Trigonal AuAg2PdIn from first principles

AuAg2PdIn was derived from AuAg2CuIn (R3m; itself made from Ag4In by substitution) by replacing Cu by Pd.

r2SCAN: meta-GGA DFT (VASP), gave the structure
PBEsol: plane-wave DFT (VASP), relaxed for itself
SevenNet-l3i5: machine-learned potential, relaxed for itself

Computing times, on virtual CPUs of a shared Intel Xeon server
Method | k-points | One run
r2SCAN (VASP) | 14×14×14 | 2.9 min on 12 CPUs
PBEsol (VASP) | 14×14×14 | 2.5 min on 2 CPUs
r2SCAN+rVV10 (VASP) | 14×14×14 | 10 min on 4 CPUs
SevenNet-l3i5 | n/a | under 1 s on 1 CPU
One run is the wall time to compute the 5-atom cell from scratch, at fixed geometry with those k-points, plus any analysis of its bands, orbitals and charges, which differs between methods.

The density of states is a broadened average over interpolated bands, and can be 20% or more from the value at the Fermi level itself.

{"space_group": "R3m (No. 160, hexagonal axes)", "abc_angstrom": [3.028, 3.028, 33.852], "angles": [90, 90, 120], "sites": [["Pd", "3a", 0, 0, 0.3995], ["Ag", "3a", 0, 0, 0.7984], ["Ag", "3a", 0, 0, 0.1986], ["In", "3a", 0, 0, 0.0035], ["Au", "3a", 0, 0, 0.6]]}

Property | Method and value
Formation energy (eV/atom) | r2SCAN gives −0.092, PBEsol gives −0.072, SevenNet-l3i5 gives −0.098
Volume per atom (Å³) | r2SCAN gives 17.92, PBEsol gives 17.27, SevenNet-l3i5 gives 18.54
Bulk modulus (GPa) | SevenNet-l3i5 gives 94
Density of states at E_F (states/eV per atom) | r2SCAN gives 0.30, PBEsol gives 0.31

It has no band gap in r2SCAN.

At 0 K, SevenNet-l3i5 finds no imaginary vibration in a supercell of 80 atoms.